Relaxed structures: SrPdCuGe2

Hydrostatic pressure was applied to SrPdCuGe2. The atoms and the lattice relaxed at each pressure.

SrPdCuGe2 (I-4m2), relaxed in SG4 (VASP):
{"group": "I-4m2", "cell": {"a": 4.295, "c": 10.167}, "sites": [["Cu", "2d", 0, 0.5, 0.75], ["Ge", "4e", 0, 0, 0.3732], ["Pd", "2c", 0, 0.5, 0.25], ["Sr", "2a", 0, 0, 0]]}

SrPdCuGe2 (I-4m2), relaxed in LDA (GPAW):
{"group": "I-4m2", "cell": {"a": 4.258, "c": 10.061}, "sites": [["Cu", "2d", 0, 0.5, 0.75], ["Ge", "4e", 0, 0, 0.3723], ["Pd", "2c", 0, 0.5, 0.25], ["Sr", "2a", 0, 0, 0]]}

SrPdCuGe2 (I-4m2), at 4 GPa, relaxed in r2SCAN (our DFT code):
{"group": "I-4m2", "cell": {"a": 4.273, "c": 10.081}, "sites": [["Cu", "2d", 0, 0.5, 0.75], ["Ge", "4e", 0, 0, 0.3742], ["Pd", "2c", 0, 0.5, 0.25], ["Sr", "2a", 0, 0, 0]]}

SrPdCuGe2 (I-4m2), at 4 GPa, relaxed in PBEsol (our DFT code):
{"group": "I-4m2", "cell": {"a": 4.234, "c": 10.037}, "sites": [["Cu", "2d", 0, 0.5, 0.75], ["Ge", "4e", 0, 0, 0.3744], ["Pd", "2c", 0, 0.5, 0.25], ["Sr", "2a", 0, 0, 0]]}

SrPdCuGe2 (I-4m2), at 4 GPa, relaxed in SG4 (VASP):
{"group": "I-4m2", "cell": {"a": 4.231, "c": 10.052}, "sites": [["Cu", "2d", 0, 0.5, 0.75], ["Ge", "4e", 0, 0, 0.3749], ["Pd", "2c", 0, 0.5, 0.25], ["Sr", "2a", 0, 0, 0]]}

SrPdCuGe2 (I-4m2), at 4 GPa, relaxed in LDA (GPAW):
{"group": "I-4m2", "cell": {"a": 4.2, "c": 9.95}, "sites": [["Cu", "2d", 0, 0.5, 0.75], ["Ge", "4e", 0, 0, 0.374], ["Pd", "2c", 0, 0.5, 0.25], ["Sr", "2a", 0, 0, 0]]}

SrPdCuGe2 (I-4m2), at 4 GPa, relaxed in HSE06 (our DFT code):
{"group": "I-4m2", "cell": {"a": 4.314, "c": 9.956}, "sites": [["Cu", "2d", 0, 0.5, 0.75], ["Ge", "4e", 0, 0, 0.3738], ["Pd", "2c", 0, 0.5, 0.25], ["Sr", "2a", 0, 0, 0]]}

SrPdCuGe2 (I-4m2), at 8 GPa, relaxed in r2SCAN (our DFT code):
{"group": "I-4m2", "cell": {"a": 4.219, "c": 9.978}, "sites": [["Cu", "2d", 0, 0.5, 0.75], ["Ge", "4e", 0, 0, 0.3755], ["Pd", "2c", 0, 0.5, 0.25], ["Sr", "2a", 0, 0, 0]]}

SrPdCuGe2 (I-4m2), at 8 GPa, relaxed in PBEsol (our DFT code):
{"group": "I-4m2", "cell": {"a": 4.18, "c": 9.944}, "sites": [["Cu", "2d", 0, 0.5, 0.75], ["Ge", "4e", 0, 0, 0.3758], ["Pd", "2c", 0, 0.5, 0.25], ["Sr", "2a", 0, 0, 0]]}

SrPdCuGe2 (I-4m2), at 8 GPa, relaxed in SG4 (VASP):
{"group": "I-4m2", "cell": {"a": 4.177, "c": 9.963}, "sites": [["Cu", "2d", 0, 0.5, 0.75], ["Ge", "4e", 0, 0, 0.3762], ["Pd", "2c", 0, 0.5, 0.25], ["Sr", "2a", 0, 0, 0]]}

SrPdCuGe2 (I-4m2), at 8 GPa, relaxed in LDA (GPAW):
{"group": "I-4m2", "cell": {"a": 4.149, "c": 9.868}, "sites": [["Cu", "2d", 0, 0.5, 0.75], ["Ge", "4e", 0, 0, 0.3752], ["Pd", "2c", 0, 0.5, 0.25], ["Sr", "2a", 0, 0, 0]]}

SrPdCuGe2 (I-4m2), at 8 GPa, relaxed in HSE06 (our DFT code):
{"group": "I-4m2", "cell": {"a": 4.254, "c": 9.867}, "sites": [["Cu", "2d", 0, 0.5, 0.75], ["Ge", "4e", 0, 0, 0.3749], ["Pd", "2c", 0, 0.5, 0.25], ["Sr", "2a", 0, 0, 0]]}

SrPdCuGe2 (I-4m2), at 12 GPa, relaxed in r2SCAN (our DFT code):
{"group": "I-4m2", "cell": {"a": 4.172, "c": 9.896}, "sites": [["Cu", "2d", 0, 0.5, 0.75], ["Ge", "4e", 0, 0, 0.3765], ["Pd", "2c", 0, 0.5, 0.25], ["Sr", "2a", 0, 0, 0]]}

SrPdCuGe2 (I-4m2), at 12 GPa, relaxed in PBEsol (our DFT code):
{"group": "I-4m2", "cell": {"a": 4.132, "c": 9.873}, "sites": [["Cu", "2d", 0, 0.5, 0.75], ["Ge", "4e", 0, 0, 0.3768], ["Pd", "2c", 0, 0.5, 0.25], ["Sr", "2a", 0, 0, 0]]}

SrPdCuGe2 (I-4m2), at 12 GPa, relaxed in SG4 (VASP):
{"group": "I-4m2", "cell": {"a": 4.13, "c": 9.892}, "sites": [["Cu", "2d", 0, 0.5, 0.75], ["Ge", "4e", 0, 0, 0.3773], ["Pd", "2c", 0, 0.5, 0.25], ["Sr", "2a", 0, 0, 0]]}

SrPdCuGe2 (I-4m2), at 12 GPa, relaxed in LDA (GPAW):
{"group": "I-4m2", "cell": {"a": 4.105, "c": 9.8}, "sites": [["Cu", "2d", 0, 0.5, 0.75], ["Ge", "4e", 0, 0, 0.3763], ["Pd", "2c", 0, 0.5, 0.25], ["Sr", "2a", 0, 0, 0]]}

SrPdCuGe2 (I-4m2), at 12 GPa, relaxed in HSE06 (our DFT code):
{"group": "I-4m2", "cell": {"a": 4.204, "c": 9.79}, "sites": [["Cu", "2d", 0, 0.5, 0.75], ["Ge", "4e", 0, 0, 0.3758], ["Pd", "2c", 0, 0.5, 0.25], ["Sr", "2a", 0, 0, 0]]}

SrPdCuGe2 (I-4m2), at 16 GPa, relaxed in r2SCAN (our DFT code):
{"group": "I-4m2", "cell": {"a": 4.129, "c": 9.829}, "sites": [["Cu", "2d", 0, 0.5, 0.75], ["Ge", "4e", 0, 0, 0.3774], ["Pd", "2c", 0, 0.5, 0.25], ["Sr", "2a", 0, 0, 0]]}

SrPdCuGe2 (I-4m2), at 16 GPa, relaxed in PBEsol (our DFT code):
{"group": "I-4m2", "cell": {"a": 4.09, "c": 9.811}, "sites": [["Cu", "2d", 0, 0.5, 0.75], ["Ge", "4e", 0, 0, 0.3778], ["Pd", "2c", 0, 0.5, 0.25], ["Sr", "2a", 0, 0, 0]]}

SrPdCuGe2 (I-4m2), at 16 GPa, relaxed in SG4 (VASP):
{"group": "I-4m2", "cell": {"a": 4.088, "c": 9.831}, "sites": [["Cu", "2d", 0, 0.5, 0.75], ["Ge", "4e", 0, 0, 0.3782], ["Pd", "2c", 0, 0.5, 0.25], ["Sr", "2a", 0, 0, 0]]}

SrPdCuGe2 (I-4m2), at 16 GPa, relaxed in LDA (GPAW):
{"group": "I-4m2", "cell": {"a": 4.065, "c": 9.745}, "sites": [["Cu", "2d", 0, 0.5, 0.75], ["Ge", "4e", 0, 0, 0.3772], ["Pd", "2c", 0, 0.5, 0.25], ["Sr", "2a", 0, 0, 0]]}

SrPdCuGe2 (I-4m2), at 16 GPa, relaxed in HSE06 (our DFT code):
{"group": "I-4m2", "cell": {"a": 4.16, "c": 9.724}, "sites": [["Cu", "2d", 0, 0.5, 0.75], ["Ge", "4e", 0, 0, 0.3765], ["Pd", "2c", 0, 0.5, 0.25], ["Sr", "2a", 0, 0, 0]]}
